Relaxed structures: HfCu2Si2

In HfCu2Si2, one Si atom in 10 was replaced by Zn or Pb. All runs used one cell of 25 atoms, in which the atoms and the lattice relaxed.

HfCu2Si2 (I4/mmm), relaxed in PBEsol:
{"group": "I4/mmm", "cell": {"a": 3.689, "c": 10.186}, "sites": [["Cu", "4d", 0, 0.5, 0.25], ["Hf", "2a", 0, 0, 0], ["Si", "4e", 0, 0, 0.389]]}

HfCu2Si2 (I4/mmm), relaxed in r2SCAN+SOC:
{"group": "I4/mmm", "cell": {"a": 3.705, "c": 10.205}, "sites": [["Cu", "4d", 0, 0.5, 0.25], ["Hf", "2a", 0, 0, 0], ["Si", "4e", 0, 0, 0.3891]]}

HfCu2Si2 (I4/mmm), relaxed in HSE06:
{"group": "I4/mmm", "cell": {"a": 3.72, "c": 10.264}, "sites": [["Cu", "4d", 0, 0.5, 0.25], ["Hf", "2a", 0, 0, 0], ["Si", "4e", 0, 0, 0.3899]]}

HfCu2Si2 (I4/mmm), relaxed in HSE12s:
{"group": "I4/mmm", "cell": {"a": 3.72, "c": 10.292}, "sites": [["Cu", "4d", 0, 0.5, 0.25], ["Hf", "2a", 0, 0, 0], ["Si", "4e", 0, 0, 0.3904]]}

Zn substituting for Si in HfCu2Si2 (I4/mmm), 1 in 10, relaxed in r2SCAN:
{"group": "I4", "cell": {"a": 8.293, "c": 10.219}, "sites": [["Cu", "4b", 0, 0.5, 0.3484], ["Cu", "8c", 0.0976, 0.1996, 0.8483], ["Cu", "8c", 0.1017, 0.2031, 0.355], ["Hf", "2a", 0, 0, 0.598], ["Hf", "8c", 0.1016, 0.6963, 0.0983], ["Si", "2a", 0, 0, 0.9908], ["Si", "8c", 0.1007, 0.6987, 0.4882], ["Si", "8c", 0.1044, 0.6988, 0.7107], ["Zn", "2a", 0, 0, 0.2126]]}

Zn substituting for Si in HfCu2Si2 (I4/mmm), 1 in 10, relaxed in PBEsol:
{"group": "I4", "cell": {"a": 8.256, "c": 10.192}, "sites": [["Cu", "4b", 0, 0.5, 0.3483], ["Cu", "8c", 0.0976, 0.1997, 0.8484], ["Cu", "8c", 0.1015, 0.2027, 0.3549], ["Hf", "2a", 0, 0, 0.5984], ["Hf", "8c", 0.1016, 0.6963, 0.0983], ["Si", "2a", 0, 0, 0.9907], ["Si", "8c", 0.1007, 0.6986, 0.4882], ["Si", "8c", 0.1044, 0.6988, 0.7108], ["Zn", "2a", 0, 0, 0.212]]}

Zn substituting for Si in HfCu2Si2 (I4/mmm), 1 in 10, relaxed in r2SCAN+SOC:
{"group": "I4", "cell": {"a": 8.289, "c": 10.222}, "sites": [["Cu", "4b", 0, 0.5, 0.3483], ["Cu", "8c", 0.0976, 0.1996, 0.8483], ["Cu", "8c", 0.1017, 0.2031, 0.355], ["Hf", "2a", 0, 0, 0.598], ["Hf", "8c", 0.1016, 0.6964, 0.0982], ["Si", "2a", 0, 0, 0.9909], ["Si", "8c", 0.1006, 0.6987, 0.4883], ["Si", "8c", 0.1044, 0.6988, 0.7106], ["Zn", "2a", 0, 0, 0.2125]]}

Zn substituting for Si in HfCu2Si2 (I4/mmm), 1 in 10, relaxed in HSE06:
{"group": "I4", "cell": {"a": 8.321, "c": 10.299}, "sites": [["Cu", "4b", 0, 0.5, 0.3479], ["Cu", "8c", 0.0971, 0.1996, 0.8481], ["Cu", "8c", 0.1022, 0.2037, 0.3557], ["Hf", "2a", 0, 0, 0.5976], ["Hf", "8c", 0.1016, 0.6962, 0.0979], ["Si", "2a", 0, 0, 0.9921], ["Si", "8c", 0.1005, 0.6985, 0.489], ["Si", "8c", 0.1049, 0.6988, 0.7096], ["Zn", "2a", 0, 0, 0.2134]]}

Zn substituting for Si in HfCu2Si2 (I4/mmm), 1 in 10, relaxed in HSE12s:
{"group": "I4", "cell": {"a": 8.317, "c": 10.339}, "sites": [["Cu", "4b", 0, 0.5, 0.3477], ["Cu", "8c", 0.0969, 0.1995, 0.8481], ["Cu", "8c", 0.1024, 0.204, 0.3558], ["Hf", "2a", 0, 0, 0.5973], ["Hf", "8c", 0.1016, 0.696, 0.0976], ["Si", "2a", 0, 0, 0.9931], ["Si", "8c", 0.1004, 0.6984, 0.4895], ["Si", "8c", 0.1051, 0.6988, 0.709], ["Zn", "2a", 0, 0, 0.2141]]}

Pb substituting for Si in HfCu2Si2 (I4/mmm), 1 in 10, relaxed in r2SCAN:
{"group": "I4", "cell": {"a": 8.389, "c": 10.407}, "sites": [["Cu", "4b", 0, 0.5, 0.3437], ["Cu", "8c", 0.098, 0.2016, 0.8434], ["Cu", "8c", 0.11, 0.221, 0.3679], ["Hf", "2a", 0, 0, 0.5996], ["Hf", "8c", 0.1049, 0.6902, 0.0953], ["Pb", "2a", 0, 0, 0.2225], ["Si", "2a", 0, 0, 0.9758], ["Si", "8c", 0.1028, 0.6997, 0.7079], ["Si", "8c", 0.1039, 0.6932, 0.4892]]}

Pb substituting for Si in HfCu2Si2 (I4/mmm), 1 in 10, relaxed in PBEsol:
{"group": "I4", "cell": {"a": 8.346, "c": 10.386}, "sites": [["Cu", "4b", 0, 0.5, 0.3431], ["Cu", "8c", 0.0976, 0.2016, 0.8432], ["Cu", "8c", 0.1098, 0.2205, 0.3682], ["Hf", "2a", 0, 0, 0.5991], ["Hf", "8c", 0.1046, 0.6909, 0.0955], ["Pb", "2a", 0, 0, 0.2226], ["Si", "2a", 0, 0, 0.9763], ["Si", "8c", 0.1033, 0.6998, 0.7079], ["Si", "8c", 0.104, 0.6925, 0.4891]]}

Pb substituting for Si in HfCu2Si2 (I4/mmm), 1 in 10, relaxed in r2SCAN+SOC:
{"group": "I4", "cell": {"a": 8.382, "c": 10.409}, "sites": [["Cu", "4b", 0, 0.5, 0.3438], ["Cu", "8c", 0.0981, 0.2018, 0.8434], ["Cu", "8c", 0.1097, 0.2205, 0.3679], ["Hf", "2a", 0, 0, 0.6], ["Hf", "8c", 0.1049, 0.6904, 0.0952], ["Pb", "2a", 0, 0, 0.2217], ["Si", "2a", 0, 0, 0.9755], ["Si", "8c", 0.1029, 0.6995, 0.7079], ["Si", "8c", 0.1038, 0.6933, 0.4894]]}

Pb substituting for Si in HfCu2Si2 (I4/mmm), 1 in 10, relaxed in HSE06:
{"group": "I4", "cell": {"a": 8.413, "c": 10.469}, "sites": [["Cu", "4b", 0, 0.5, 0.3438], ["Cu", "8c", 0.0979, 0.2017, 0.8439], ["Cu", "8c", 0.1092, 0.2193, 0.3669], ["Hf", "2a", 0, 0, 0.5995], ["Hf", "8c", 0.1051, 0.6906, 0.0954], ["Pb", "2a", 0, 0, 0.2209], ["Si", "2a", 0, 0, 0.9772], ["Si", "8c", 0.1028, 0.6997, 0.7072], ["Si", "8c", 0.1035, 0.6935, 0.4903]]}

Pb substituting for Si in HfCu2Si2 (I4/mmm), 1 in 10, relaxed in HSE12s:
{"group": "I4", "cell": {"a": 8.408, "c": 10.515}, "sites": [["Cu", "4b", 0, 0.5, 0.3438], ["Cu", "8c", 0.0976, 0.2017, 0.8441], ["Cu", "8c", 0.1093, 0.2192, 0.3666], ["Hf", "2a", 0, 0, 0.5994], ["Hf", "8c", 0.1052, 0.6906, 0.0953], ["Pb", "2a", 0, 0, 0.221], ["Si", "2a", 0, 0, 0.9784], ["Si", "8c", 0.1029, 0.6998, 0.7067], ["Si", "8c", 0.1035, 0.6936, 0.4908]]}
